Relaxed structures: Zr2GeSiO8

Biaxial strain was applied to Zr2GeSiO8 in the (100) plane. Positive strain is tensile. The atoms and the rest of the lattice relaxed, so that the only stress is the imposed one.

Zr2GeSiO8 (I-4), -2% biaxial strain in the (100) plane, relaxed in PBE (VASP):
{"group": "C2", "cell": {"a": 6.806, "b": 10.448, "c": 4.747, "beta": 133.64}, "sites": [["Ge", "2a", 0, 0.005, 0], ["O", "4c", 0.1622, 0.3288, 0.4094], ["O", "4c", 0.1652, 0.918, 0.8909], ["O", "4c", 0.223, 0.5817, 0.5537], ["O", "4c", 0.2467, 0.1703, 0.9148], ["Si", "2b", 0, 0.2483, 0.5], ["Zr", "2a", 0, 0.4979, 0], ["Zr", "2b", 0, 0.7512, 0.5]]}

Zr2GeSiO8 (I-4), -1% biaxial strain in the (100) plane, relaxed in PBE (VASP):
{"group": "C2", "cell": {"a": 6.829, "b": 10.555, "c": 4.795, "beta": 134.35}, "sites": [["Ge", "2a", 0, 0.0023, 0], ["O", "4c", 0.1639, 0.3284, 0.4123], ["O", "4c", 0.1666, 0.9186, 0.8912], ["O", "4c", 0.2236, 0.5812, 0.5551], ["O", "4c", 0.2487, 0.1713, 0.9154], ["Si", "2b", 0, 0.2492, 0.5], ["Zr", "2a", 0, 0.4989, 0], ["Zr", "2b", 0, 0.7505, 0.5]]}

Zr2GeSiO8 (I-4), +1% biaxial strain in the (100) plane, relaxed in PBE (VASP):
{"group": "C2", "cell": {"a": 6.845, "b": 10.768, "c": 4.804, "beta": 134.38}, "sites": [["Ge", "2a", 0, 0.998, 0], ["O", "4c", 0.1653, 0.673, 0.4137], ["O", "4c", 0.1676, 0.0802, 0.8917], ["O", "4c", 0.2233, 0.42, 0.5539], ["O", "4c", 0.2488, 0.8271, 0.9167], ["Si", "2b", 0, 0.7506, 0.5], ["Zr", "2a", 0, 0.5012, 0], ["Zr", "2b", 0, 0.2495, 0.5]]}

Zr2GeSiO8 (I-4), +2% biaxial strain in the (100) plane, relaxed in PBE (VASP):
{"group": "C2", "cell": {"a": 6.844, "b": 10.875, "c": 4.765, "beta": 133.79}, "sites": [["Ge", "2a", 0, 0.9963, 0], ["O", "4c", 0.165, 0.6738, 0.4123], ["O", "4c", 0.1674, 0.0796, 0.8917], ["O", "4c", 0.2228, 0.4209, 0.5517], ["O", "4c", 0.2471, 0.8262, 0.9175], ["Si", "2b", 0, 0.7511, 0.5], ["Zr", "2a", 0, 0.5027, 0], ["Zr", "2b", 0, 0.249, 0.5]]}

Zr2GeSiO8 (I-4), +2% biaxial strain in the (100) plane, other dimensions held, relaxed in PBE (VASP):
{"group": "C2", "cell": {"a": 6.919, "b": 10.875, "c": 4.844, "beta": 134.43}, "sites": [["Ge", "2b", 0, 0.9984, 0.5], ["O", "4c", 0.1655, 0.6741, 0.9139], ["O", "4c", 0.1678, 0.0791, 0.3914], ["O", "4c", 0.2229, 0.4213, 0.0533], ["O", "4c", 0.2486, 0.8257, 0.417], ["Si", "2a", 0, 0.7503, 0], ["Zr", "2a", 0, 0.2495, 0], ["Zr", "2b", 0, 0.5016, 0.5]]}
